Magnetic moments of CuCr2F7 (C2/c)

The starting structure is that of LiMn2F7 (C2/c), with Mn replaced by Cr, and Li replaced by Cu.

VASP relaxed the atoms and the lattice in PBE+U, with PBE PAW potentials (F, Cr_pv, Cu), a 520 eV cutoff, Gaussian smearing of 0.05 eV, U = 3.7 eV on Cr d and 5×5×4 k-points along the computed cell's own vectors. r2SCAN was run once at that geometry, with no U, from the same starting spins. Its potential for Cr has the 3p shell in the core. The spins are collinear and spin–orbit coupling is left out, so no moment has an orbital part. An atom's moment is the part within a sphere round it, so the atoms' moments needn't add up to the cell's. In a test, such moments on V to Ni lay typically 0.2 to 0.4 μB from measured ordered moments. In a test, a search of spin orders like the one below ended with antiparallel spins for three in four known antiferromagnets, and with parallel ones for seven in eight ferromagnets.

Computing times, on virtual CPUs of a shared Intel Xeon server
Method | k-points | Work | Runs | Total CPU time
PBE+U (VASP) | 5×5×4 | 1 cell of 20 atoms, relaxed | 9 | 16 h
r2SCAN (VASP) | 5×5×4 | 1 cell of 20 atoms, fixed geometry | 1 | 10 h
A total includes any relaxation, mostly from another method's geometry, and further runs for band edges, spin states, other properties or references, whose cells and meshes can differ.

The atoms moved far, or the cell changed much in shape, as it relaxed. So its bonds may not be those of the starting structure. The PBE+U formation energy is against the pure elements, each relaxed by the same method but with no U on Cr. It includes the fitted corrections of Wang et al. (2021) that the Materials Project uses: −0.462 eV for each F and −1.999 eV for each Cr. In a test on known compounds, such values lay typically 0.05 eV per atom from measured enthalpies, and over 0.18 in one case of ten. It doesn't show whether the crystal is stable against other compounds.

Property | Method and value
Net spin moment of the 20-atom cell | PBE+U gives 0.00 μB, r2SCAN gives 0.00 μB
Formation energy | PBE+U gives −2.674 eV/atom
Volume | PBE+U gives 14.08 Å³ per atom

In PBE+U the state given has antiparallel spins that cancel, and a gap at the computed k-points. Its spins started with sizes of 4 μB on Cr. The crystal was first relaxed from a start with parallel spins, and two other patterns of signs were then tried at that geometry. The lower lay 3 meV per atom of Cr below the first state, so it was relaxed in its turn and is the one given. The first had parallel spins, with a net moment of 12.00 μB for this cell. So small a difference leaves the true order open. The relaxation kept the symmetry of the atoms and their starting spins. Any distortions of under 0.02 Å were then averaged out.

The crystal is monoclinic (C2/c). Its 20-atom cell in JSON:
{"lattice_angstrom": [[10.084, -2.5827, -0.2591], [10.084, 2.5827, -0.2591], [-0.1961, 0.0, 5.4104]], "species": ["F", "F", "F", "F", "F", "F", "F", "F", "F", "F", "F", "F", "F", "F", "Cr", "Cr", "Cr", "Cr", "Cu", "Cu"], "fractional": [[0.3735, 0.481, 0.0521], [0.481, 0.3735, 0.5521], [0.8324, 0.939, 0.9454], [0.939, 0.8324, 0.4454], [0.4644, 0.1644, 0.2449], [0.1644, 0.4644, 0.7449], [0.8356, 0.5356, 0.2551], [0.5356, 0.8356, 0.7551], [0.061, 0.1676, 0.5546], [0.1676, 0.061, 0.0546], [0.519, 0.6265, 0.4479], [0.6265, 0.519, 0.9479], [0.1392, 0.8608, 0.75], [0.8608, 0.1392, 0.25], [0.1579, 0.6569, 0.7488], [0.6569, 0.1579, 0.2488], [0.3431, 0.8421, 0.7512], [0.8421, 0.3431, 0.2512], [0.5, 0.0, 0.0], [0.0, 0.5, 0.5]]}

Spin moments in μB, in the same order of atoms:
PBE+U: 0.00 0.00 0.00 0.00 0.00 0.00 0.00 0.00 0.00 0.00 0.00 0.00 0.00 0.00 2.91 −2.91 −2.91 2.91 0.00 0.00
r2SCAN: 0.00 0.00 0.00 0.00 0.00 0.00 0.00 0.00 0.00 0.00 0.00 0.00 0.00 0.00 2.86 −2.86 −2.86 2.86 0.00 0.00